Computed properties of TiPtNi2Al4 (R3m)

The starting structure is that of NiAl (Pm-3m), with 1/4 of the Ni replaced by Ti and 1/4 of the Ni replaced by Pt in one ordered arrangement.

r2SCAN: meta-GGA DFT (our DFT code), gave the structure
HSE06: hybrid DFT (our DFT code), relaxed for itself
SevenNet-0: machine-learned potential, relaxed for itself

Computing times, on virtual CPUs of a shared AMD EPYC server
Method | k-points | One run
r2SCAN (our DFT code) | 10×10×10 | 1.7 min on 1 CPU
r2SCAN (GPAW) | 10×10×10 | not given
rMS-RPBEl (VASP) | 10×10×10 | not given
r2SCAN (our DFT code, second run) | 10×10×10 | 74 s on 1 CPU
HSE06 (our DFT code) | 8×8×8 | 57 s on 8 CPUs
SevenNet-0 | n/a | under 1 s on 1 CPU
One run is the wall time to compute the 8-atom cell from scratch, at fixed geometry with those k-points, plus any analysis of its bands, orbitals and charges, which differs between methods.

A machine-learned potential finds that this structure, once disturbed, distorts and gains at least 26 meV per atom. The properties listed below are for a state with no moment on Ni. HSE06 tends to make a metal's bands too wide and its moments too large, so a GGA is often nearer to measurement. The density of states is a broadened average over interpolated bands, and can be 20% or more from the value at the Fermi level itself.

data_TiPtNi2Al4
_symmetry_space_group_name_H-M 'R3m'
_symmetry_Int_Tables_number 160
_cell_length_a 4.167
_cell_length_b 4.167
_cell_length_c 21.765
_cell_angle_alpha 90
_cell_angle_beta 90
_cell_angle_gamma 120
loop_
_atom_site_label
_atom_site_fract_x
_atom_site_fract_y
_atom_site_fract_z
Al1 0 0 0.6453
Al2 0 0 0.8678
Al3 0 0 0.1153
Al4 0 0 0.3777
Ti1 0 0 0.2528
Ni1 0 0 0.9861
Ni2 0 0 0.7572
Pt1 0 0 0.4977

Property | Method and value
Formation energy (eV/atom) | r2SCAN gives −0.636, HSE06 gives −0.675, SevenNet-0 gives −0.692
Volume per atom (Å³) | r2SCAN gives 13.64, HSE06 gives 13.65, SevenNet-0 gives 13.64
Density of states at E_F (states/eV per atom) | r2SCAN gives 0.62, HSE06 gives 0.45

It has no band gap in r2SCAN, and the states at the Fermi level are mainly Ti d and Ni d. It has none in HSE06 either. The force field EAM disagrees on the volume per atom, giving 14.83 Å³. RPA@r2SCAN in the program VASP has no result, as it didn't converge within the allowed steps.

At 0 K, SevenNet-0 finds almost no stiffness against one strain.